Relaxed structures from a DFT study of Si on Ge's site in GeTe (R3m)

They can include metastable forms and reference structures, such as a clean host or a free molecule. Learned potentials proposed many of the starting structures, and made any amorphous part.

A periodic cell (Ge24SiTe25), relaxed in r2SCAN+rVV10:
50
Lattice="0 0 -10.8076 10.4285 6.0209 -3.6025 0 -12.0418 -3.6025" pbc="T T T"
Ge 8.332 -4.82 -14.467
Ge 10.413 -1.227 -14.463
Te 0.019 -9.679 -13.001
Te 2.1 -6.021 -12.957
Te 6.282 -6.009 -12.958
Te 4.197 -2.408 -12.953
Te 8.363 -2.402 -12.952
Te 6.282 1.222 -12.959
Te 8.411 4.851 -12.994
Ge 4.151 -7.239 -10.865
Ge 2.065 -3.629 -10.871
Ge 4.152 -0.011 -10.876
Ge 8.325 -0.008 -10.855
Ge 6.243 3.598 -10.859
Ge 10.42 3.602 -10.863
Ge 8.32 -7.234 -10.841
Ge 6.256 -3.632 -10.847
Ge 10.408 -3.623 -10.839
Te 2.109 -8.43 -9.354
Te 0.021 -4.821 -9.36
Te 4.193 -4.809 -9.358
Te 2.059 -1.175 -9.398
Te 4.2 2.417 -9.359
Te 8.37 2.419 -9.35
Te 8.384 -4.824 -9.316
Te 6.273 -1.197 -9.349
Ge 2.071 -6.033 -7.258
Ge 6.247 -6.027 -7.274
Ge 4.146 -2.414 -7.269
Ge 8.318 -2.43 -7.266
Ge 2.064 1.19 -7.259
Ge 6.242 1.187 -7.257
Si 10.401 -6.033 -7.241
Ge 10.413 1.218 -7.244
Te 4.2 -7.217 -5.753
Te 2.107 -3.604 -5.753
Te 6.269 -3.601 -5.756
Te 4.189 0.01 -5.753
Te 8.373 0.006 -5.753
Te 0.023 -7.205 -5.745
Te 0.024 0.007 -5.747
Te 6.27 3.616 -5.747
Ge 2.073 -8.451 -3.674
Ge 4.152 -4.838 -3.657
Ge 6.237 -1.216 -3.655
Ge 8.334 2.4 -3.674
Ge 2.06 -1.214 -3.639
Ge 4.134 2.384 -3.64
Te 0.014 -2.373 -2.113
Te 2.091 1.2 -2.12

A periodic cell (Ge24SiTe25, charge -2), relaxed in r2SCAN+rVV10:
50
Lattice="0 0 -10.8076 10.4285 6.0209 -3.6025 0 -12.0418 -3.6025" pbc="T T T"
Ge 8.389 -4.839 -14.508
Te 0.009 -9.697 -12.959
Te 4.168 -9.633 -12.889
Te 2.109 -6.016 -12.943
Te 6.277 -6.03 -12.907
Te 4.198 -2.391 -12.941
Te 8.371 -2.405 -12.943
Te 6.255 1.23 -12.914
Te 8.361 4.826 -12.898
Ge 2.131 -10.809 -10.957
Ge 6.331 3.653 -10.959
Ge 0.014 -7.248 -10.866
Ge 4.212 -7.241 -10.908
Ge 8.372 -7.203 -10.929
Ge 2.075 -3.598 -10.879
Ge 4.173 0.043 -10.903
Ge 8.33 0.021 -10.865
Ge 6.29 -3.637 -10.847
Te 0.02 -4.808 -9.351
Te 2.033 -1.165 -9.356
Te 6.217 -8.45 -9.258
Te 2.105 -8.443 -9.308
Te 4.204 -4.81 -9.342
Te 8.383 -4.841 -9.268
Te 6.273 -1.183 -9.336
Te 8.343 2.432 -9.3
Te 10.411 6.011 -9.273
Ge 0.05 -9.643 -7.282
Ge 2.105 -6.037 -7.262
Ge 6.307 -6.03 -7.307
Ge 0 -2.359 -7.301
Ge 4.16 -2.39 -7.269
Ge 8.35 -2.433 -7.274
Ge 6.268 1.244 -7.303
Ge 10.423 1.25 -7.248
Te 0.028 -7.206 -5.732
Te 4.191 -7.24 -5.71
Te 2.104 -3.587 -5.741
Te 6.275 -3.6 -5.744
Te 4.172 0.022 -5.711
Te 8.37 0.024 -5.742
Te 10.424 3.667 -5.667
Te 2.025 -10.871 -5.617
Ge 2.123 -8.45 -3.703
Ge 4.181 -4.839 -3.666
Ge 2.098 -1.151 -3.683
Ge 6.25 -1.18 -3.659
Ge 4.186 2.415 -3.74
Ge 8.36 2.454 -3.707
Si 0.056 0.032 -0.145

A periodic cell (Ge24SiTe25, charge -1, net moment 1 μB), relaxed in r2SCAN+rVV10:
50
Lattice="0 0 -10.8076 10.4285 6.0209 -3.6025 0 -12.0418 -3.6025" pbc="T T T"
Ge 8.351 -4.845 -14.483
Ge 10.414 -1.233 -14.46
Te 0.005 -9.704 -12.986
Te 2.095 -6.032 -12.952
Te 6.271 -6.032 -12.934
Te 4.185 -2.413 -12.947
Te 8.358 -2.414 -12.948
Te 6.257 1.214 -12.939
Te 8.38 4.828 -12.941
Ge 4.168 -7.252 -10.89
Ge 2.062 -3.626 -10.874
Ge 10.427 -3.635 -10.861
Ge 4.147 0.012 -10.884
Ge 8.318 -0.002 -10.858
Ge 6.296 3.625 -10.927
Ge 10.409 3.627 -10.882
Ge 6.261 -3.645 -10.844
Te 0.01 -4.826 -9.354
Te 4.188 -4.822 -9.351
Te 2.034 -1.181 -9.377
Te 2.096 -8.448 -9.33
Te 8.376 -4.846 -9.287
Te 6.263 -1.203 -9.342
Te 4.186 2.408 -9.325
Te 8.344 2.413 -9.319
Ge 2.076 -6.042 -7.259
Ge 6.268 -6.044 -7.282
Ge 4.145 -2.415 -7.263
Ge 8.324 -2.438 -7.27
Ge 2.096 1.202 -7.31
Ge 6.245 1.204 -7.289
Ge 8.33 4.807 -7.272
Ge 10.406 1.223 -7.24
Te 6.264 -3.611 -5.752
Te 0.015 -7.218 -5.739
Te 4.186 -7.242 -5.738
Te 2.094 -3.607 -5.747
Te 0.003 -0.007 -5.717
Te 4.169 0 -5.727
Te 8.359 0.001 -5.747
Te 6.24 3.595 -5.701
Te 10.424 3.647 -5.689
Ge 2.086 -8.469 -3.683
Ge 4.155 -4.849 -3.659
Ge 2.069 -1.198 -3.669
Ge 6.233 -1.209 -3.656
Ge 4.147 2.385 -3.694
Ge 8.335 2.421 -3.686
Te 2.051 1.173 -2.065
Si 0.016 0.002 -0.104

A periodic cell (Ge49SiTe50), relaxed in r2SCAN+rVV10:
100
Lattice="10.4285 -6.0209 -7.205 0 12.0418 -7.205 10.4285 6.0209 7.205" pbc="T T T"
Ge 10.431 3.564 -10.852
Ge 8.348 7.181 -10.841
Ge 12.516 7.181 -10.842
Te 10.428 -1.143 -9.372
Te 8.339 2.469 -9.375
Te 12.509 2.47 -9.371
Te 6.255 6.082 -9.371
Te 10.427 6.081 -9.369
Te 14.596 6.081 -9.37
Te 4.169 9.688 -9.371
Te 8.34 9.687 -9.365
Te 12.511 9.688 -9.366
Te 16.681 9.687 -9.372
Ge 4.165 11.994 -7.253
Ge 16.696 11.994 -7.253
Ge 10.431 1.143 -7.243
Ge 8.346 4.761 -7.243
Ge 12.517 4.764 -7.24
Ge 6.259 8.379 -7.236
Ge 10.431 8.382 -7.234
Ge 14.602 8.378 -7.237
Ge 8.344 11.987 -7.235
Ge 12.52 11.99 -7.235
Te 10.426 -3.604 -5.813
Te 8.342 0.049 -5.77
Te 12.507 0.047 -5.769
Te 6.256 3.666 -5.77
Te 10.425 3.664 -5.772
Te 14.595 3.666 -5.769
Te 4.164 7.288 -5.772
Te 8.338 7.282 -5.766
Te 12.511 7.284 -5.764
Te 16.686 7.289 -5.771
Te 2.03 10.922 -5.806
Te 6.244 10.899 -5.768
Te 10.428 10.901 -5.76
Te 14.605 10.898 -5.769
Te 18.819 10.921 -5.806
Ge 6.26 -1.257 -3.637
Ge 10.43 -1.275 -3.643
Ge 14.604 -1.257 -3.639
Ge 4.155 2.346 -3.631
Ge 8.343 2.347 -3.646
Ge 12.519 2.345 -3.647
Ge 16.707 2.349 -3.631
Ge 2.091 5.97 -3.642
Ge 6.255 5.961 -3.648
Ge 10.431 5.962 -3.643
Ge 14.606 5.962 -3.646
Ge 18.772 5.967 -3.643
Ge 4.175 9.582 -3.64
Ge 8.344 9.577 -3.644
Ge 12.519 9.578 -3.642
Ge 16.684 9.583 -3.641
Ge 6.261 13.188 -3.641
Ge 10.431 13.217 -3.625
Ge 14.6 13.189 -3.641
Te 10.425 1.242 -2.181
Te 6.25 1.259 -2.167
Te 14.601 1.26 -2.166
Te 4.164 4.871 -2.168
Te 8.335 4.869 -2.172
Te 12.515 4.867 -2.173
Te 16.684 4.873 -2.166
Te 6.247 8.486 -2.172
Te 10.425 8.486 -2.172
Te 14.602 8.488 -2.173
Te 8.342 12.098 -2.165
Te 12.508 12.096 -2.164
Te 2.07 1.249 -2.142
Te 18.78 1.248 -2.142
Te 10.425 15.734 -2.13
Ge 2.094 3.544 -0.052
Ge 18.77 3.542 -0.053
Ge 6.258 3.56 -0.035
Ge 10.432 3.558 -0.048
Ge 14.602 3.56 -0.035
Ge 4.17 7.165 -0.036
Ge 8.347 7.169 -0.039
Ge 12.518 7.17 -0.04
Ge 16.692 7.167 -0.037
Ge 6.26 10.784 -0.034
Ge 10.431 10.772 -0.033
Ge 14.604 10.782 -0.035
Ge 8.355 14.396 -0.048
Ge 12.506 14.395 -0.049
Si 10.431 18.015 -0.02
Te 4.168 2.459 1.431
Te 8.341 2.466 1.431
Te 12.508 2.468 1.433
Te 16.682 2.461 1.433
Te 6.254 6.077 1.434
Te 10.427 6.073 1.437
Te 14.598 6.078 1.436
Te 8.337 9.687 1.438
Te 12.512 9.686 1.438
Te 10.425 13.301 1.434
Ge 8.35 4.761 3.578
Ge 12.513 4.761 3.579
Ge 10.43 8.372 3.58

A periodic cell (Ge49SiTe50, charge -1, net moment 1 μB), relaxed in r2SCAN+rVV10:
100
Lattice="10.4285 -6.0209 -7.205 0 12.0418 -7.205 10.4285 6.0209 7.205" pbc="T T T"
Ge 10.433 3.565 -10.863
Ge 8.346 7.185 -10.852
Ge 12.513 7.186 -10.858
Te 10.443 -1.144 -9.366
Te 8.353 2.471 -9.375
Te 12.525 2.469 -9.373
Te 6.263 6.088 -9.369
Te 10.437 6.087 -9.369
Te 14.609 6.088 -9.375
Te 4.18 9.693 -9.371
Te 8.353 9.69 -9.367
Te 12.526 9.692 -9.368
Te 16.697 9.691 -9.372
Ge 10.428 1.15 -7.254
Ge 8.344 4.766 -7.255
Ge 12.521 4.767 -7.253
Ge 6.257 8.386 -7.251
Ge 10.431 8.389 -7.255
Ge 14.607 8.381 -7.249
Ge 8.341 11.997 -7.249
Ge 12.518 11.995 -7.247
Te 10.438 -3.607 -5.812
Te 8.355 0.048 -5.767
Te 12.521 0.05 -5.767
Te 6.264 3.67 -5.768
Te 10.441 3.671 -5.768
Te 14.613 3.673 -5.768
Te 4.176 7.296 -5.768
Te 8.352 7.288 -5.766
Te 12.527 7.287 -5.762
Te 16.702 7.29 -5.768
Te 2.043 10.923 -5.804
Te 6.257 10.903 -5.768
Te 10.435 10.909 -5.76
Te 14.616 10.903 -5.768
Te 18.836 10.924 -5.808
Ge 6.258 -1.253 -3.652
Ge 10.432 -1.267 -3.652
Ge 14.602 -1.252 -3.652
Ge 8.342 2.349 -3.655
Ge 12.52 2.351 -3.657
Ge 2.091 5.969 -3.657
Ge 6.254 5.97 -3.66
Ge 10.431 5.967 -3.652
Ge 14.607 5.966 -3.658
Ge 18.776 5.969 -3.654
Ge 8.345 9.584 -3.656
Ge 16.691 9.592 -3.657
Ge 6.26 13.195 -3.657
Ge 14.603 13.199 -3.657
Ge 16.708 2.349 -3.642
Ge 4.156 2.351 -3.647
Ge 4.179 9.585 -3.649
Ge 12.516 9.586 -3.649
Ge 10.431 13.219 -3.64
Te 10.441 1.247 -2.178
Te 2.087 1.255 -2.151
Te 6.258 1.262 -2.167
Te 14.614 1.261 -2.164
Te 4.18 4.87 -2.164
Te 8.35 4.872 -2.17
Te 12.525 4.873 -2.17
Te 16.7 4.873 -2.167
Te 6.264 8.492 -2.172
Te 10.438 8.486 -2.164
Te 14.618 8.495 -2.167
Te 8.355 12.104 -2.165
Te 12.525 12.109 -2.166
Te 18.795 1.254 -2.147
Te 10.435 15.734 -2.131
Ge 4.164 -0.038 -0.065
Ge 16.694 -0.043 -0.065
Ge 2.092 3.543 -0.066
Ge 18.771 3.546 -0.07
Ge 6.26 3.561 -0.053
Ge 10.428 3.566 -0.055
Ge 12.517 7.169 -0.053
Ge 6.263 10.792 -0.051
Ge 10.432 10.783 -0.052
Ge 8.357 14.402 -0.061
Ge 12.504 14.403 -0.06
Ge 14.603 3.569 -0.049
Ge 4.17 7.172 -0.05
Ge 8.344 7.169 -0.048
Ge 16.691 7.17 -0.048
Ge 14.6 10.794 -0.048
Si 10.435 18.019 -0.029
Te 4.186 2.464 1.435
Te 8.353 2.471 1.438
Te 12.523 2.471 1.437
Te 16.696 2.463 1.43
Te 6.266 6.075 1.437
Te 10.44 6.081 1.437
Te 14.609 6.083 1.44
Te 8.355 9.689 1.436
Te 12.525 9.683 1.438
Te 10.438 13.306 1.435
Ge 8.35 4.769 3.561
Ge 12.507 4.769 3.565
Ge 10.43 8.381 3.562

A periodic cell (Ge49SiTe50), relaxed in r2SCAN+rVV10:
100
Lattice="10.4285 -6.0209 -7.205 0 12.0418 -7.205 10.4285 6.0209 7.205" pbc="T T T"
Ge 10.427 3.613 -10.838
Ge 8.341 7.223 -10.837
Ge 12.513 7.225 -10.836
Te 10.429 -1.204 -9.378
Te 8.343 2.412 -9.377
Te 12.513 2.413 -9.379
Te 6.257 6.021 -9.379
Te 10.428 6.019 -9.382
Te 14.599 6.021 -9.379
Te 4.17 9.635 -9.379
Te 8.342 9.63 -9.38
Te 12.513 9.631 -9.383
Te 16.686 9.636 -9.378
Ge 10.429 1.201 -7.238
Ge 8.337 4.818 -7.234
Ge 12.518 4.818 -7.235
Ge 6.254 8.428 -7.237
Ge 10.429 8.434 -7.239
Ge 14.6 8.431 -7.237
Te 10.427 -3.67 -5.808
Te 8.348 -0.01 -5.776
Te 12.51 -0.011 -5.777
Te 6.252 3.609 -5.774
Te 10.429 3.614 -5.771
Te 14.603 3.611 -5.776
Te 4.165 7.234 -5.773
Te 8.341 7.23 -5.771
Te 12.516 7.228 -5.771
Te 16.69 7.234 -5.774
Te 6.248 10.841 -5.774
Te 10.428 10.844 -5.773
Te 14.609 10.843 -5.776
Te 2.034 10.864 -5.809
Te 18.823 10.864 -5.811
Ge 6.255 -1.202 -3.631
Ge 10.426 -1.208 -3.631
Ge 14.599 -1.203 -3.631
Ge 4.154 2.397 -3.622
Ge 8.342 2.402 -3.637
Ge 12.516 2.4 -3.639
Ge 16.702 2.398 -3.621
Ge 2.086 6.026 -3.632
Ge 6.251 6.018 -3.637
Ge 10.428 6.024 -3.631
Ge 14.605 6.016 -3.637
Ge 18.771 6.024 -3.632
Ge 4.17 9.636 -3.631
Ge 8.341 9.639 -3.634
Ge 12.516 9.639 -3.636
Ge 16.688 9.637 -3.632
Ge 6.256 13.244 -3.633
Ge 14.6 13.245 -3.633
Ge 10.427 13.266 -3.621
Te 6.253 1.204 -2.175
Te 10.43 1.197 -2.182
Te 14.605 1.203 -2.174
Te 4.165 4.812 -2.175
Te 8.342 4.813 -2.178
Te 12.515 4.812 -2.178
Te 16.691 4.813 -2.175
Te 6.253 8.434 -2.178
Te 10.428 8.435 -2.174
Te 14.607 8.432 -2.178
Te 8.342 12.049 -2.173
Te 12.514 12.049 -2.174
Te 2.074 1.201 -2.148
Te 18.781 1.2 -2.149
Te 10.429 15.672 -2.146
Ge 4.163 0.009 -0.043
Ge 8.339 0.001 -0.032
Ge 12.517 -0.001 -0.032
Ge 16.693 0.01 -0.041
Ge 2.087 3.597 -0.043
Ge 6.258 3.616 -0.034
Ge 10.427 3.614 -0.035
Ge 14.598 3.616 -0.032
Ge 18.767 3.597 -0.043
Ge 4.166 7.221 -0.034
Ge 8.345 7.221 -0.036
Ge 12.51 7.222 -0.035
Ge 16.69 7.219 -0.032
Ge 6.257 10.843 -0.03
Ge 10.428 10.836 -0.033
Ge 14.599 10.843 -0.031
Ge 8.353 14.449 -0.041
Ge 12.503 14.449 -0.042
Te 4.171 2.411 1.428
Te 8.344 2.414 1.434
Te 12.513 2.413 1.433
Te 16.685 2.41 1.429
Te 6.258 6.025 1.43
Te 10.428 6.018 1.424
Te 14.599 6.025 1.429
Te 8.342 9.633 1.431
Te 12.515 9.634 1.431
Te 10.428 13.247 1.43
Ge 8.347 4.823 3.587
Ge 12.51 4.824 3.587
Ge 10.428 8.424 3.582
Si 10.428 6.016 7.186

A periodic cell (Ge24SiTe25), relaxed in HSE06:
50
Lattice="0 0 -10.8076 10.4285 6.0209 -3.6025 0 -12.0418 -3.6025" pbc="T T T"
Ge 8.329 -4.82 -14.46
Ge 10.413 -1.227 -14.461
Te 0.02 -9.681 -13.007
Te 2.101 -6.018 -12.961
Te 6.279 -6.012 -12.961
Te 4.197 -2.407 -12.956
Te 8.365 -2.401 -12.956
Te 6.279 1.219 -12.964
Te 8.407 4.851 -13
Ge 4.151 -7.236 -10.859
Ge 2.064 -3.628 -10.866
Ge 4.151 -0.009 -10.873
Ge 8.327 -0.009 -10.852
Ge 6.242 3.599 -10.855
Ge 10.421 3.602 -10.857
Ge 8.322 -7.235 -10.837
Ge 6.255 -3.633 -10.844
Ge 10.41 -3.624 -10.838
Te 2.108 -8.429 -9.361
Te 0.021 -4.822 -9.365
Te 4.19 -4.806 -9.36
Te 2.061 -1.174 -9.404
Te 6.272 -1.198 -9.358
Te 4.2 2.415 -9.363
Te 8.366 2.418 -9.358
Te 8.385 -4.821 -9.321
Ge 2.071 -6.034 -7.253
Ge 6.245 -6.026 -7.27
Ge 4.146 -2.41 -7.263
Ge 8.319 -2.424 -7.261
Ge 2.066 1.188 -7.253
Ge 6.244 1.187 -7.253
Ge 10.41 1.214 -7.239
Te 4.199 -7.217 -5.756
Te 2.108 -3.607 -5.756
Te 6.266 -3.6 -5.763
Te 0.022 0.008 -5.751
Te 4.19 0.01 -5.756
Te 8.369 0.007 -5.753
Te 6.271 3.615 -5.753
Te 0.022 -7.209 -5.75
Ge 2.076 -8.45 -3.666
Ge 8.334 2.398 -3.667
Ge 4.154 -4.835 -3.648
Ge 2.063 -1.215 -3.635
Ge 6.239 -1.218 -3.649
Ge 4.136 2.387 -3.636
Si 10.403 6.007 -3.638
Te 0.018 -2.377 -2.119
Te 2.091 1.2 -2.128

A periodic cell (Ge24SiTe25, charge -1, net moment 1 μB), relaxed in HSE06:
50
Lattice="0 0 -10.8076 10.4285 6.0209 -3.6025 0 -12.0418 -3.6025" pbc="T T T"
Ge 8.35 -4.85 -14.47
Ge 10.415 -1.233 -14.454
Te 0.006 -9.71 -12.995
Te 2.098 -6.032 -12.958
Te 4.187 -2.41 -12.952
Te 8.357 -2.417 -12.955
Te 6.266 -6.035 -12.939
Te 6.257 1.213 -12.95
Te 8.38 4.829 -12.942
Ge 4.172 -7.254 -10.878
Ge 2.06 -3.622 -10.869
Ge 4.146 0.016 -10.878
Ge 8.32 -0.003 -10.851
Ge 6.298 3.627 -10.923
Ge 10.407 3.628 -10.872
Ge 6.259 -3.645 -10.834
Te 0.009 -4.824 -9.366
Te 4.185 -4.822 -9.358
Te 2.027 -1.176 -9.389
Te 6.261 -1.2 -9.354
Te 2.096 -8.446 -9.338
Te 8.37 -4.841 -9.309
Te 4.179 2.404 -9.328
Te 8.341 2.411 -9.33
Ge 6.273 -6.045 -7.276
Ge 4.144 -2.412 -7.252
Ge 8.327 -2.437 -7.267
Ge 2.099 1.203 -7.301
Ge 6.243 1.211 -7.281
Ge 8.336 4.804 -7.267
Ge 0.007 -9.661 -7.249
Ge 2.077 -6.041 -7.25
Ge 10.406 1.216 -7.232
Te 2.091 -3.605 -5.753
Te 6.263 -3.612 -5.764
Te 8.353 0.002 -5.755
Te 0.015 -7.222 -5.748
Te 4.187 -7.243 -5.748
Te 0 -0.01 -5.718
Te 4.168 0.002 -5.732
Te 6.237 3.592 -5.705
Te 10.426 3.636 -5.703
Ge 2.092 -8.471 -3.671
Ge 2.074 -1.193 -3.653
Ge 4.15 2.386 -3.689
Ge 8.335 2.425 -3.677
Ge 4.157 -4.845 -3.648
Ge 6.238 -1.209 -3.647
Te 2.049 1.173 -2.064
Si 0.015 0.002 -0.11

A periodic cell (Ge24SiTe25, charge -2), relaxed in HSE06:
50
Lattice="0 0 -10.8076 10.4285 6.0209 -3.6025 0 -12.0418 -3.6025" pbc="T T T"
Te 8.346 -7.221 -16.497
Ge 6.347 -8.376 -14.571
Ge 8.387 -4.851 -14.49
Te 0.004 -9.708 -12.979
Te 2.113 -6.015 -12.963
Te 4.196 -2.389 -12.958
Te 8.374 -2.405 -12.965
Te 6.268 -6.038 -12.92
Te 10.391 -6.04 -12.874
Te 6.247 1.23 -12.937
Ge 4.221 -7.241 -10.891
Ge 2.078 -3.588 -10.866
Ge 4.172 0.056 -10.886
Ge 10.422 3.668 -10.885
Ge 0.016 -7.241 -10.847
Ge 6.292 -3.635 -10.828
Ge 8.339 0.022 -10.848
Te 0.022 -4.805 -9.372
Te 4.199 -4.804 -9.364
Te 2.024 -1.161 -9.377
Te 6.275 -1.181 -9.361
Te 2.099 -8.445 -9.323
Te 8.377 -4.844 -9.291
Te 4.157 2.4 -9.283
Te 8.332 2.427 -9.32
Ge 0.06 -9.649 -7.266
Ge 6.316 -6.032 -7.289
Ge 8.361 -2.427 -7.263
Ge 2.146 1.239 -7.343
Ge 6.268 1.255 -7.288
Ge 8.378 4.836 -7.319
Ge 2.111 -6.031 -7.239
Ge 4.167 -2.386 -7.244
Ge 10.426 1.245 -7.226
Te 0.029 -7.212 -5.753
Te 2.105 -3.586 -5.759
Te 6.277 -3.599 -5.77
Te 8.366 0.02 -5.761
Te 4.186 -7.245 -5.731
Te 4.165 0.022 -5.721
Te 10.421 3.655 -5.69
Te 2.004 -10.882 -5.606
Te 6.195 3.576 -5.648
Ge 2.136 -8.457 -3.68
Ge 2.101 -1.144 -3.662
Ge 4.187 2.418 -3.746
Ge 8.364 2.465 -3.684
Ge 4.189 -4.833 -3.641
Ge 6.262 -1.179 -3.637
Si 0.068 0.038 -0.153

A periodic cell (Ge24SiTe25), relaxed in DD-RSH-CAM:
50
Lattice="0 0 -10.8076 10.4285 6.0209 -3.6025 0 -12.0418 -3.6025" pbc="T T T"
Ge 8.329 -4.819 -14.471
Ge 10.414 -1.227 -14.472
Te 0.019 -9.681 -12.996
Te 6.278 -6.012 -12.95
Te 6.279 1.219 -12.953
Te 8.406 4.85 -12.989
Te 2.1 -6.019 -12.95
Te 4.197 -2.408 -12.945
Te 8.364 -2.401 -12.945
Ge 4.152 -7.236 -10.87
Ge 2.065 -3.628 -10.877
Ge 6.256 -3.632 -10.855
Ge 4.152 -0.009 -10.884
Ge 8.327 -0.008 -10.863
Ge 6.243 3.6 -10.866
Ge 10.422 3.603 -10.868
Ge 8.323 -7.235 -10.848
Ge 10.411 -3.623 -10.849
Te 0.02 -4.823 -9.354
Te 2.061 -1.175 -9.393
Te 4.199 2.414 -9.352
Te 2.107 -8.429 -9.35
Te 4.189 -4.806 -9.349
Te 8.384 -4.821 -9.31
Te 6.272 -1.198 -9.347
Te 8.365 2.418 -9.347
Ge 2.071 -6.033 -7.264
Ge 6.246 -6.025 -7.281
Ge 4.147 -2.41 -7.274
Ge 8.319 -2.423 -7.272
Ge 2.067 1.189 -7.264
Ge 6.244 1.187 -7.264
Ge 10.411 1.214 -7.25
Te 6.266 -3.6 -5.752
Te 0.021 -7.209 -5.739
Te 4.198 -7.218 -5.745
Te 2.108 -3.607 -5.745
Te 0.021 0.007 -5.74
Te 4.189 0.01 -5.745
Te 8.368 0.006 -5.742
Te 6.27 3.615 -5.742
Ge 2.077 -8.449 -3.677
Ge 4.155 -4.835 -3.659
Ge 6.24 -1.218 -3.66
Ge 8.335 2.398 -3.678
Ge 2.064 -1.214 -3.646
Ge 4.137 2.388 -3.647
Si 10.404 6.007 -3.649
Te 0.017 -2.378 -2.108
Te 2.09 1.2 -2.117

A periodic cell (Ge24SiTe25, charge -1, net moment 1 μB), relaxed in DD-RSH-CAM:
50
Lattice="0 0 -10.8076 10.4285 6.0209 -3.6025 0 -12.0418 -3.6025" pbc="T T T"
Ge 8.348 -4.844 -14.488
Ge 10.415 -1.232 -14.469
Te 0.004 -9.707 -12.981
Te 2.095 -6.03 -12.945
Te 6.267 -6.035 -12.926
Te 4.184 -2.413 -12.939
Te 8.359 -2.414 -12.941
Te 6.254 1.211 -12.933
Te 8.376 4.827 -12.936
Ge 4.169 -7.249 -10.895
Ge 2.062 -3.624 -10.88
Ge 6.261 -3.646 -10.851
Ge 4.147 0.014 -10.892
Ge 8.32 -0.002 -10.865
Ge 6.295 3.627 -10.934
Ge 10.411 3.628 -10.887
Te 2.035 -1.181 -9.372
Te 2.094 -8.447 -9.326
Te 0.009 -4.828 -9.347
Te 4.185 -4.819 -9.343
Te 8.375 -4.843 -9.281
Te 6.261 -1.204 -9.34
Te 4.185 2.405 -9.317
Te 8.339 2.412 -9.316
Ge 0.002 -9.656 -7.268
Ge 2.076 -6.043 -7.264
Ge 6.266 -6.042 -7.289
Ge 4.145 -2.41 -7.269
Ge 8.326 -2.431 -7.275
Ge 2.099 1.201 -7.315
Ge 6.247 1.204 -7.296
Ge 8.332 4.806 -7.278
Ge 10.404 1.22 -7.247
Te 0.013 -7.221 -5.732
Te 4.185 -7.243 -5.73
Te 2.095 -3.609 -5.739
Te 6.261 -3.61 -5.748
Te 0.001 -0.007 -5.71
Te 4.169 0.001 -5.719
Te 8.354 0.002 -5.736
Te 6.239 3.593 -5.696
Te 10.427 3.643 -5.684
Ge 2.091 -8.467 -3.686
Ge 4.158 -4.846 -3.661
Ge 2.073 -1.199 -3.676
Ge 6.237 -1.21 -3.66
Ge 4.149 2.388 -3.7
Ge 8.335 2.419 -3.69
Te 2.05 1.172 -2.062
Si 0.019 0.001 -0.114

A periodic cell (Ge24SiTe25, charge -2), relaxed in DD-RSH-CAM:
50
Lattice="0 0 -10.8076 10.4285 6.0209 -3.6025 0 -12.0418 -3.6025" pbc="T T T"
Ge 8.386 -4.839 -14.513
Te 0.009 -9.7 -12.954
Te 2.108 -6.014 -12.936
Te 6.273 -6.034 -12.899
Te 10.409 -6.03 -12.869
Te 4.197 -2.391 -12.933
Te 8.373 -2.405 -12.937
Te 6.252 1.227 -12.908
Te 8.357 4.825 -12.893
Ge 6.33 3.655 -10.966
Ge 0.015 -7.248 -10.875
Ge 4.214 -7.237 -10.913
Ge 8.375 -7.204 -10.935
Ge 2.075 -3.596 -10.885
Ge 6.29 -3.638 -10.855
Ge 4.173 0.045 -10.912
Ge 8.332 0.021 -10.873
Te 2.035 -1.164 -9.351
Te 2.104 -8.442 -9.304
Te 0.019 -4.81 -9.344
Te 4.201 -4.807 -9.334
Te 8.383 -4.838 -9.262
Te 6.271 -1.184 -9.333
Te 4.167 2.406 -9.279
Te 8.338 2.43 -9.297
Ge 2.134 1.231 -7.359
Ge 0.053 -9.643 -7.291
Ge 2.105 -6.038 -7.268
Ge 6.305 -6.029 -7.314
Ge 0.002 -2.359 -7.306
Ge 4.161 -2.385 -7.274
Ge 8.351 -2.427 -7.28
Ge 6.27 1.244 -7.31
Ge 10.421 1.246 -7.254
Te 0.026 -7.21 -5.725
Te 4.189 -7.24 -5.702
Te 2.105 -3.59 -5.733
Te 6.272 -3.599 -5.74
Te 4.172 0.022 -5.702
Te 8.365 0.025 -5.731
Te 10.427 3.663 -5.662
Te 2.024 -10.871 -5.613
Te 6.217 3.59 -5.65
Ge 2.127 -8.448 -3.706
Ge 4.184 -4.836 -3.669
Ge 2.102 -1.152 -3.689
Ge 6.253 -1.181 -3.664
Ge 4.189 2.418 -3.746
Ge 8.361 2.453 -3.711
Si 0.059 0.03 -0.155
